Relaxed structures: HfTi2SiO8

A uniaxial stress strained HfTi2SiO8 along [010]. Positive strain is tensile. Indices refer to the conventional cell of the ordered crystal (Pm). The atoms and the rest of the lattice relaxed, so that the only stress is the imposed one.

HfTi2SiO8 (Pm), relaxed in r2SCAN (VASP):
{"group": "Pm", "cell": {"a": 4.545, "b": 2.963, "c": 9.148, "beta": 90.9}, "sites": [["Hf", "1b", 0.9959, 0.5, 0.4885], ["O", "1a", 0.2061, 0, 0.5955], ["O", "1a", 0.2178, 0, 0.1098], ["O", "1a", 0.7701, 0, 0.3799], ["O", "1a", 0.8138, 0, 0.9134], ["O", "1b", 0.3038, 0.5, 0.8537], ["O", "1b", 0.321, 0.5, 0.3316], ["O", "1b", 0.6825, 0.5, 0.1542], ["O", "1b", 0.6955, 0.5, 0.6602], ["Si", "1a", 0.4972, 0, 0.2432], ["Ti", "1a", 0.4983, 0, 0.7576], ["Ti", "1b", 0.9981, 0.5, 0.0125]]}

HfTi2SiO8 (Pm), relaxed in LDA (SIESTA):
{"group": "Pm", "cell": {"a": 4.504, "b": 2.938, "c": 9.074, "beta": 90.82}, "sites": [["Hf", "1b", 0.996, 0.5, 0.4894], ["O", "1a", 0.2105, 0, 0.5955], ["O", "1a", 0.2152, 0, 0.1087], ["O", "1a", 0.7714, 0, 0.3802], ["O", "1a", 0.8122, 0, 0.9133], ["O", "1b", 0.302, 0.5, 0.8535], ["O", "1b", 0.3197, 0.5, 0.3318], ["O", "1b", 0.6819, 0.5, 0.1529], ["O", "1b", 0.6979, 0.5, 0.6619], ["Si", "1a", 0.4966, 0, 0.2427], ["Ti", "1a", 0.4989, 0, 0.7583], ["Ti", "1b", 0.9977, 0.5, 0.0118]]}

HfTi2SiO8 (Pm), -1.5% uniaxial strain along [010], relaxed in r2SCAN (VASP):
{"group": "Pm", "cell": {"a": 4.564, "b": 2.919, "c": 9.193, "beta": 90.73}, "sites": [["Hf", "1b", 0.9965, 0.5, 0.4883], ["O", "1a", 0.2086, 0, 0.5957], ["O", "1a", 0.2166, 0, 0.11], ["O", "1a", 0.7696, 0, 0.3799], ["O", "1a", 0.8128, 0, 0.9132], ["O", "1b", 0.3036, 0.5, 0.8539], ["O", "1b", 0.3206, 0.5, 0.3313], ["O", "1b", 0.6807, 0.5, 0.1546], ["O", "1b", 0.6977, 0.5, 0.66], ["Si", "1a", 0.4971, 0, 0.2431], ["Ti", "1a", 0.4985, 0, 0.7574], ["Ti", "1b", 0.9976, 0.5, 0.0127]]}

HfTi2SiO8 (Pm), -1.5% uniaxial strain along [010], relaxed in PBEsol (VASP):
{"group": "Pm", "cell": {"a": 4.566, "b": 2.909, "c": 9.188, "beta": 90.63}, "sites": [["Hf", "1b", 0.9967, 0.5, 0.4891], ["O", "1a", 0.2105, 0, 0.5962], ["O", "1a", 0.2144, 0, 0.1094], ["O", "1a", 0.7711, 0, 0.38], ["O", "1a", 0.813, 0, 0.9127], ["O", "1b", 0.3038, 0.5, 0.854], ["O", "1b", 0.3205, 0.5, 0.3317], ["O", "1b", 0.68, 0.5, 0.1536], ["O", "1b", 0.6985, 0.5, 0.6606], ["Si", "1a", 0.4966, 0, 0.2429], ["Ti", "1a", 0.4985, 0, 0.7576], ["Ti", "1b", 0.9965, 0.5, 0.0122]]}

HfTi2SiO8 (Pm), -1.5% uniaxial strain along [010], relaxed in LDA (SIESTA):
{"group": "Pm", "cell": {"a": 4.523, "b": 2.894, "c": 9.121, "beta": 90.64}, "sites": [["Hf", "1b", 0.9965, 0.5, 0.4895], ["O", "1a", 0.2137, 0, 0.5955], ["O", "1a", 0.2141, 0, 0.1088], ["O", "1a", 0.7707, 0, 0.3801], ["O", "1a", 0.8112, 0, 0.9131], ["O", "1b", 0.3019, 0.5, 0.8537], ["O", "1b", 0.319, 0.5, 0.3314], ["O", "1b", 0.6803, 0.5, 0.1531], ["O", "1b", 0.7007, 0.5, 0.6618], ["Si", "1a", 0.4962, 0, 0.2427], ["Ti", "1a", 0.4992, 0, 0.7581], ["Ti", "1b", 0.9967, 0.5, 0.0122]]}

HfTi2SiO8 (Pm), +1.5% uniaxial strain along [010], relaxed in r2SCAN (VASP):
{"group": "Pm", "cell": {"a": 4.525, "b": 3.008, "c": 9.104, "beta": 91.08}, "sites": [["Hf", "1b", 0.9952, 0.5, 0.4886], ["O", "1a", 0.2036, 0, 0.5953], ["O", "1a", 0.219, 0, 0.1097], ["O", "1a", 0.7706, 0, 0.3799], ["O", "1a", 0.8146, 0, 0.9135], ["O", "1b", 0.3039, 0.5, 0.8534], ["O", "1b", 0.3214, 0.5, 0.332], ["O", "1b", 0.6844, 0.5, 0.1539], ["O", "1b", 0.6934, 0.5, 0.6603], ["Si", "1a", 0.4973, 0, 0.2434], ["Ti", "1a", 0.498, 0, 0.7579], ["Ti", "1b", 0.9986, 0.5, 0.0123]]}

HfTi2SiO8 (Pm), +1.5% uniaxial strain along [010], relaxed in PBEsol (VASP):
{"group": "Pm", "cell": {"a": 4.524, "b": 2.997, "c": 9.101, "beta": 90.98}, "sites": [["Hf", "1b", 0.9955, 0.5, 0.4894], ["O", "1a", 0.2058, 0, 0.5956], ["O", "1a", 0.217, 0, 0.1089], ["O", "1a", 0.7719, 0, 0.3802], ["O", "1a", 0.8143, 0, 0.9133], ["O", "1b", 0.3037, 0.5, 0.8532], ["O", "1b", 0.321, 0.5, 0.3322], ["O", "1b", 0.6839, 0.5, 0.1532], ["O", "1b", 0.6946, 0.5, 0.6611], ["Si", "1a", 0.4968, 0, 0.2431], ["Ti", "1a", 0.4981, 0, 0.7581], ["Ti", "1b", 0.9975, 0.5, 0.0117]]}

HfTi2SiO8 (Pm), +1.5% uniaxial strain along [010], relaxed in LDA (SIESTA):
{"group": "Pm", "cell": {"a": 4.486, "b": 2.982, "c": 9.027, "beta": 91.0}, "sites": [["Hf", "1b", 0.9953, 0.5, 0.4896], ["O", "1a", 0.2074, 0, 0.5955], ["O", "1a", 0.216, 0, 0.1086], ["O", "1a", 0.7724, 0, 0.3801], ["O", "1a", 0.8134, 0, 0.9134], ["O", "1b", 0.3025, 0.5, 0.8533], ["O", "1b", 0.3205, 0.5, 0.3322], ["O", "1b", 0.6834, 0.5, 0.1525], ["O", "1b", 0.6953, 0.5, 0.6619], ["Si", "1a", 0.4968, 0, 0.2428], ["Ti", "1a", 0.4987, 0, 0.7585], ["Ti", "1b", 0.9983, 0.5, 0.0115]]}

HfTi2SiO8 (Pm), +3% uniaxial strain along [010], relaxed in r2SCAN (VASP):
{"group": "Pm", "cell": {"a": 4.506, "b": 3.052, "c": 9.06, "beta": 91.26}, "sites": [["Hf", "1b", 0.9945, 0.5, 0.4889], ["O", "1a", 0.2011, 0, 0.5951], ["O", "1a", 0.2201, 0, 0.1096], ["O", "1a", 0.7713, 0, 0.3798], ["O", "1a", 0.8153, 0, 0.9135], ["O", "1b", 0.3039, 0.5, 0.8532], ["O", "1b", 0.322, 0.5, 0.3324], ["O", "1b", 0.6864, 0.5, 0.1535], ["O", "1b", 0.6913, 0.5, 0.6603], ["Si", "1a", 0.4974, 0, 0.2436], ["Ti", "1a", 0.4977, 0, 0.7581], ["Ti", "1b", 0.9991, 0.5, 0.012]]}

HfTi2SiO8 (Pm), +3% uniaxial strain along [010], relaxed in PBEsol (VASP):
{"group": "Pm", "cell": {"a": 4.505, "b": 3.041, "c": 9.056, "beta": 91.16}, "sites": [["Hf", "1b", 0.9948, 0.5, 0.4896], ["O", "1a", 0.2034, 0, 0.5954], ["O", "1a", 0.2179, 0, 0.1087], ["O", "1a", 0.7727, 0, 0.3802], ["O", "1a", 0.815, 0, 0.9134], ["O", "1b", 0.3037, 0.5, 0.853], ["O", "1b", 0.3217, 0.5, 0.3326], ["O", "1b", 0.6856, 0.5, 0.1528], ["O", "1b", 0.6925, 0.5, 0.6612], ["Si", "1a", 0.4969, 0, 0.2433], ["Ti", "1a", 0.4978, 0, 0.7584], ["Ti", "1b", 0.9979, 0.5, 0.0114]]}

HfTi2SiO8 (Pm), +3% uniaxial strain along [010], relaxed in LDA (SIESTA):
{"group": "Pm", "cell": {"a": 4.467, "b": 3.027, "c": 8.982, "beta": 91.18}, "sites": [["Hf", "1b", 0.9946, 0.5, 0.4898], ["O", "1a", 0.2046, 0, 0.5954], ["O", "1a", 0.2168, 0, 0.1085], ["O", "1a", 0.7734, 0, 0.3801], ["O", "1a", 0.8144, 0, 0.9136], ["O", "1b", 0.3027, 0.5, 0.853], ["O", "1b", 0.3213, 0.5, 0.3327], ["O", "1b", 0.685, 0.5, 0.1521], ["O", "1b", 0.6931, 0.5, 0.662], ["Si", "1a", 0.497, 0, 0.243], ["Ti", "1a", 0.4984, 0, 0.7587], ["Ti", "1b", 0.9989, 0.5, 0.0112]]}

HfTi2SiO8 (Pm), +3% uniaxial strain along [010], other dimensions held, relaxed in r2SCAN (VASP):
{"group": "Pm", "cell": {"a": 4.544, "b": 3.052, "c": 9.148, "beta": 90.9}, "sites": [["Hf", "1b", 0.9944, 0.5, 0.4885], ["O", "1a", 0.1997, 0, 0.5948], ["O", "1a", 0.2208, 0, 0.11], ["O", "1a", 0.7708, 0, 0.3799], ["O", "1a", 0.8169, 0, 0.9139], ["O", "1b", 0.3059, 0.5, 0.8529], ["O", "1b", 0.3219, 0.5, 0.3322], ["O", "1b", 0.6866, 0.5, 0.154], ["O", "1b", 0.6906, 0.5, 0.6599], ["Si", "1a", 0.4972, 0, 0.2438], ["Ti", "1a", 0.4971, 0, 0.7576], ["Ti", "1b", 0.9983, 0.5, 0.0125]]}

HfTi2SiO8 (Pm), +3% uniaxial strain along [010], other dimensions held, relaxed in PBEsol (VASP):
{"group": "Pm", "cell": {"a": 4.545, "b": 3.041, "c": 9.145, "beta": 90.8}, "sites": [["Hf", "1b", 0.9947, 0.5, 0.4893], ["O", "1a", 0.2017, 0, 0.5952], ["O", "1a", 0.2186, 0, 0.1091], ["O", "1a", 0.7723, 0, 0.3803], ["O", "1a", 0.8168, 0, 0.9138], ["O", "1b", 0.3059, 0.5, 0.8526], ["O", "1b", 0.3217, 0.5, 0.3325], ["O", "1b", 0.6858, 0.5, 0.1533], ["O", "1b", 0.6916, 0.5, 0.6607], ["Si", "1a", 0.4968, 0, 0.2435], ["Ti", "1a", 0.497, 0, 0.7578], ["Ti", "1b", 0.9971, 0.5, 0.0118]]}

HfTi2SiO8 (Pm), +3% uniaxial strain along [010], other dimensions held, relaxed in LDA (SIESTA):
{"group": "Pm", "cell": {"a": 4.504, "b": 3.027, "c": 9.073, "beta": 90.82}, "sites": [["Hf", "1b", 0.9947, 0.5, 0.4894], ["O", "1a", 0.2031, 0, 0.5953], ["O", "1a", 0.2175, 0, 0.1086], ["O", "1a", 0.7727, 0, 0.3804], ["O", "1a", 0.8155, 0, 0.9138], ["O", "1b", 0.3045, 0.5, 0.8529], ["O", "1b", 0.3209, 0.5, 0.3324], ["O", "1b", 0.6855, 0.5, 0.1527], ["O", "1b", 0.6921, 0.5, 0.6615], ["Si", "1a", 0.4971, 0, 0.2431], ["Ti", "1a", 0.498, 0, 0.7583], ["Ti", "1b", 0.9984, 0.5, 0.0114]]}
